Relaxed structures: Al5P2As3

In Al5P2As3, every P atom was replaced by N or Sb. Each began in the structure of Al5P2As3, and the atoms and the lattice relaxed within its symmetry.

Al5P2As3 (Cm), relaxed in r2SCAN:
{"group": "Cm", "cell": {"a": 13.126, "b": 3.958, "c": 9.693, "beta": 119.51}, "sites": [["Al", "2a", 0.0959, 0.5, 0.3981], ["Al", "2a", 0.1959, 0, 0.8004], ["Al", "2a", 0.3052, 0.5, 0.209], ["Al", "2a", 0.4031, 0, 0.6005], ["Al", "2a", 0.4997, 0.5, 0.9919], ["As", "2a", 0.1004, 0.5, 0.1479], ["As", "2a", 0.2002, 0, 0.5503], ["As", "2a", 0.3002, 0.5, 0.9527], ["P", "2a", 0.401, 0, 0.3535], ["P", "2a", 0.4984, 0.5, 0.7457]]}

Al5P2As3 (Cm), relaxed in PBEsol:
{"group": "Cm", "cell": {"a": 13.112, "b": 3.954, "c": 9.683, "beta": 119.51}, "sites": [["Al", "2a", 0.0957, 0.5, 0.3979], ["Al", "2a", 0.1957, 0, 0.8005], ["Al", "2a", 0.3055, 0.5, 0.2095], ["Al", "2a", 0.4033, 0, 0.6005], ["Al", "2a", 0.4997, 0.5, 0.9914], ["As", "2a", 0.1004, 0.5, 0.1478], ["As", "2a", 0.2003, 0, 0.5504], ["As", "2a", 0.3003, 0.5, 0.953], ["P", "2a", 0.401, 0, 0.3536], ["P", "2a", 0.4982, 0.5, 0.7453]]}

Al5N2As3 (Cm), relaxed in PBEsol:
{"group": "Cm", "cell": {"a": 12.208, "b": 3.607, "c": 8.89, "beta": 121.4}, "sites": [["Al", "2a", 0.0671, 0.5, 0.3823], ["Al", "2a", 0.1714, 0, 0.7998], ["Al", "2a", 0.3338, 0.5, 0.2667], ["Al", "2a", 0.423, 0, 0.6031], ["Al", "2a", 0.4907, 0.5, 0.9348], ["As", "2a", 0.102, 0.5, 0.136], ["As", "2a", 0.204, 0, 0.554], ["As", "2a", 0.3065, 0.5, 0.9741], ["N", "2a", 0.4093, 0, 0.3794], ["N", "2a", 0.4922, 0.5, 0.7199]]}

Al5Sb2As3 (Cm), relaxed in r2SCAN:
{"group": "Cm", "cell": {"a": 13.788, "b": 4.155, "c": 10.172, "beta": 119.57}, "sites": [["Al", "2a", 0.1073, 0.5, 0.4015], ["Al", "2a", 0.2131, 0, 0.8216], ["Al", "2a", 0.2902, 0.5, 0.2007], ["Al", "2a", 0.3907, 0, 0.5953], ["Al", "2a", 0.4996, 0.5, 0.9816], ["As", "2a", 0.1997, 0, 0.0558], ["As", "2a", 0.3003, 0.5, 0.4505], ["As", "2a", 0.401, 0, 0.8448], ["Sb", "2a", 0.1024, 0.5, 0.6583], ["Sb", "2a", 0.4956, 0.5, 0.2397]]}
